Relaxed structures: La8N4S3Se3

Biaxial strain was applied to La8N4S3Se3 in the (001) plane. Positive strain is tensile. Indices refer to the conventional cell of the ordered crystal (Pm). The atoms and the rest of the lattice relaxed, so that the only stress is the imposed one.

La8N4S3Se3 (Pm), -0.75% biaxial strain in the (001) plane, relaxed in PBEsol (VASP):
{"group": "Pm", "cell": {"a": 6.999, "b": 4.014, "c": 15.48, "beta": 90.95}, "sites": [["La", "1a", 0.2164, 0, 0.4313], ["La", "1a", 0.275, 0, 0.1561], ["La", "1a", 0.7087, 0, 0.8488], ["La", "1a", 0.8027, 0, 0.5625], ["La", "1b", 0.2392, 0.5, 0.6545], ["La", "1b", 0.2805, 0.5, 0.9339], ["La", "1b", 0.7019, 0.5, 0.0686], ["La", "1b", 0.7832, 0.5, 0.3421], ["N", "1a", 0.1355, 0, 0.5809], ["N", "1a", 0.8847, 0, 0.4151], ["N", "1b", 0.371, 0.5, 0.0832], ["N", "1b", 0.6115, 0.5, 0.9206], ["S", "1a", 0.3053, 0, 0.7975], ["S", "1a", 0.684, 0, 0.2046], ["S", "1b", 0.1881, 0.5, 0.2949], ["Se", "1a", 0.9924, 0, 0.0021], ["Se", "1b", 0.509, 0.5, 0.497], ["Se", "1b", 0.8111, 0.5, 0.7065]]}

La8N4S3Se3 (Pm), -1.5% biaxial strain in the (001) plane, relaxed in PBEsol (VASP):
{"group": "Pm", "cell": {"a": 6.946, "b": 3.984, "c": 15.577, "beta": 90.95}, "sites": [["La", "1a", 0.2171, 0, 0.4313], ["La", "1a", 0.2727, 0, 0.1562], ["La", "1a", 0.7106, 0, 0.8487], ["La", "1a", 0.8026, 0, 0.5624], ["La", "1b", 0.242, 0.5, 0.6547], ["La", "1b", 0.2799, 0.5, 0.934], ["La", "1b", 0.7022, 0.5, 0.0685], ["La", "1b", 0.7812, 0.5, 0.342], ["N", "1a", 0.1368, 0, 0.5809], ["N", "1a", 0.8841, 0, 0.4152], ["N", "1b", 0.37, 0.5, 0.0831], ["N", "1b", 0.6123, 0.5, 0.9208], ["S", "1a", 0.3023, 0, 0.7979], ["S", "1a", 0.6868, 0, 0.2042], ["S", "1b", 0.191, 0.5, 0.2954], ["Se", "1a", 0.9923, 0, 0.0021], ["Se", "1b", 0.5093, 0.5, 0.497], ["Se", "1b", 0.8067, 0.5, 0.7058]]}

La8N4S3Se3 (Pm), -2.25% biaxial strain in the (001) plane, relaxed in PBEsol (VASP):
{"group": "Pm", "cell": {"a": 6.893, "b": 3.954, "c": 15.675, "beta": 90.95}, "sites": [["La", "1a", 0.2177, 0, 0.4314], ["La", "1a", 0.2704, 0, 0.1563], ["La", "1a", 0.7127, 0, 0.8486], ["La", "1a", 0.8027, 0, 0.5623], ["La", "1b", 0.2451, 0.5, 0.6548], ["La", "1b", 0.2794, 0.5, 0.934], ["La", "1b", 0.7025, 0.5, 0.0684], ["La", "1b", 0.779, 0.5, 0.3419], ["N", "1a", 0.1382, 0, 0.581], ["N", "1a", 0.8834, 0, 0.4153], ["N", "1b", 0.3689, 0.5, 0.0831], ["N", "1b", 0.6131, 0.5, 0.9209], ["S", "1a", 0.2991, 0, 0.7984], ["S", "1a", 0.69, 0, 0.2037], ["S", "1b", 0.1942, 0.5, 0.2958], ["Se", "1a", 0.9922, 0, 0.0021], ["Se", "1b", 0.5096, 0.5, 0.4969], ["Se", "1b", 0.8019, 0.5, 0.7051]]}

La8N4S3Se3 (Pm), -2.25% biaxial strain in the (001) plane, other dimensions held, relaxed in PBEsol (VASP):
{"group": "Pm", "cell": {"a": 6.893, "b": 3.954, "c": 15.386, "beta": 90.93}, "sites": [["La", "1a", 0.219, 0, 0.4307], ["La", "1a", 0.2683, 0, 0.1566], ["La", "1a", 0.7123, 0, 0.8483], ["La", "1a", 0.8039, 0, 0.563], ["La", "1b", 0.2471, 0.5, 0.655], ["La", "1b", 0.2777, 0.5, 0.9333], ["La", "1b", 0.7013, 0.5, 0.0691], ["La", "1b", 0.7789, 0.5, 0.3416], ["N", "1a", 0.1396, 0, 0.581], ["N", "1a", 0.8843, 0, 0.4149], ["N", "1b", 0.3674, 0.5, 0.0832], ["N", "1b", 0.6119, 0.5, 0.9205], ["S", "1a", 0.3018, 0, 0.7974], ["S", "1a", 0.6849, 0, 0.2047], ["S", "1b", 0.1908, 0.5, 0.2949], ["Se", "1a", 0.9908, 0, 0.0021], ["Se", "1b", 0.5107, 0.5, 0.4971], ["Se", "1b", 0.8094, 0.5, 0.7064]]}
